Relaxed structures: MnPdN2

A uniaxial stress strained MnPdN2 along [100]. Positive strain is tensile. Indices refer to the conventional cell of the ordered crystal (I-42d). The atoms and the rest of the lattice relaxed, so that the only stress is the imposed one.

MnPdN2 (I-42d), -1.2% uniaxial strain along [100], relaxed in r2SCAN (VASP):
{"group": "I2_12_12_1", "cell": {"a": 4.524, "b": 4.62, "c": 8.491}, "sites": [["Mn", "4c", 0, 0.25, 0.126], ["N", "4a", 0.1879, 0, 0.25], ["N", "4b", 0.25, 0.4305, 0], ["Pd", "4c", 0, 0.25, 0.614]]}

MnPdN2 (I-42d), -1.2% uniaxial strain along [100], relaxed in PBEsol (VASP):
{"group": "I2_12_12_1", "cell": {"a": 4.466, "b": 4.558, "c": 8.526}, "sites": [["Mn", "4c", 0, 0.25, 0.126], ["N", "4a", 0.1923, 0, 0.25], ["N", "4b", 0.25, 0.435, 0], ["Pd", "4c", 0, 0.25, 0.6176]]}

MnPdN2 (I-42d), -2.4% uniaxial strain along [100], relaxed in r2SCAN (VASP):
{"group": "I2_12_12_1", "cell": {"a": 4.469, "b": 4.646, "c": 8.531}, "sites": [["Mn", "4c", 0, 0.25, 0.1267], ["N", "4a", 0.1894, 0, 0.25], ["N", "4b", 0.25, 0.4294, 0], ["Pd", "4c", 0, 0.25, 0.6123]]}

MnPdN2 (I-42d), -2.4% uniaxial strain along [100], relaxed in PBEsol (VASP):
{"group": "I2_12_12_1", "cell": {"a": 4.411, "b": 4.587, "c": 8.56}, "sites": [["Mn", "4c", 0, 0.25, 0.1268], ["N", "4a", 0.1941, 0, 0.25], ["N", "4b", 0.25, 0.4335, 0], ["Pd", "4c", 0, 0.25, 0.6149]]}

MnPdN2 (I-42d), -3.6% uniaxial strain along [100], relaxed in r2SCAN (VASP):
{"group": "I2_12_12_1", "cell": {"a": 4.414, "b": 4.669, "c": 8.571}, "sites": [["Mn", "4c", 0, 0.25, 0.1274], ["N", "4a", 0.1907, 0, 0.25], ["N", "4b", 0.25, 0.4288, 0], ["Pd", "4c", 0, 0.25, 0.6111]]}

MnPdN2 (I-42d), -3.6% uniaxial strain along [100], relaxed in PBEsol (VASP):
{"group": "I2_12_12_1", "cell": {"a": 4.357, "b": 4.613, "c": 8.597}, "sites": [["Mn", "4c", 0, 0.25, 0.1275], ["N", "4a", 0.1957, 0, 0.25], ["N", "4b", 0.25, 0.4324, 0], ["Pd", "4c", 0, 0.25, 0.6133]]}

MnPdN2 (I-42d), -3.6% uniaxial strain along [100], other dimensions held, relaxed in r2SCAN (VASP):
{"group": "I2_12_12_1", "cell": {"a": 4.414, "b": 4.579, "c": 8.467}, "sites": [["Mn", "4c", 0, 0.25, 0.1269], ["N", "4a", 0.1928, 0, 0.25], ["N", "4b", 0.25, 0.4313, 0], ["Pd", "4c", 0, 0.25, 0.6138]]}

MnPdN2 (I-42d), -3.6% uniaxial strain along [100], other dimensions held, relaxed in PBEsol (VASP):
{"group": "I2_12_12_1", "cell": {"a": 4.357, "b": 4.52, "c": 8.502}, "sites": [["Mn", "4c", 0, 0.25, 0.1271], ["N", "4a", 0.1974, 0, 0.25], ["N", "4b", 0.25, 0.4345, 0], ["Pd", "4c", 0, 0.25, 0.6154]]}
